Relaxed structures: BaSrTa2O6

The amount of N in BaSrTa2O6 was varied, by putting it in place of one O atom (site 1 of 3) in cells of 40, 20 and 10 atoms. In each cell the atoms and the lattice relaxed.

N substituting for O (site 1 of 3) in BaSrTa2O6 (P4/mmm), 4.17% N, relaxed in PBE (VASP):
{"group": "I4/mmm", "cell": {"a": 8.183, "c": 16.428}, "sites": [["Ba", "8h", 0.2487, 0.2487, 0], ["N", "2a", 0, 0, 0], ["O", "2b", 0, 0, 0.5], ["O", "4c", 0, 0.5, 0], ["O", "4d", 0, 0.5, 0.25], ["O", "4e", 0, 0, 0.251], ["O", "16n", 0, 0.25, 0.3716], ["O", "16n", 0, 0.251, 0.1294], ["Sr", "8f", 0.25, 0.25, 0.25], ["Ta", "4e", 0, 0, 0.1225], ["Ta", "4e", 0, 0, 0.3732], ["Ta", "8g", 0, 0.5, 0.1269]]}

N substituting for O (site 1 of 3) in BaSrTa2O6 (P4/mmm), 8.33% N, relaxed in PBE (VASP):
{"group": "I4/mmm", "cell": {"a": 5.79, "c": 16.42}, "sites": [["Ba", "4c", 0, 0.5, 0], ["N", "2a", 0, 0, 0], ["O", "2b", 0, 0, 0.5], ["O", "4e", 0, 0, 0.2504], ["O", "16m", 0.249, 0.249, 0.3705], ["Sr", "4d", 0, 0.5, 0.25], ["Ta", "4e", 0, 0, 0.1218], ["Ta", "4e", 0, 0, 0.3718]]}

N substituting for O (site 1 of 3) in BaSrTa2O6 (P4/mmm), 16.7% N, relaxed in PBE (VASP):
10
Lattice="-4.0947 0 0 0 -4.0947 0 0 0 8.1986" pbc="T T T"
Ba -2.047 -2.047 0
N 0 0 0
Ta 0 0 2.022
O 0 -2.047 2.141
O -2.047 0 2.141
Sr -2.047 -2.047 4.099
O 0 0 4.099
O 0 -2.047 6.058
O -2.047 0 6.058
Ta 0 0 6.177
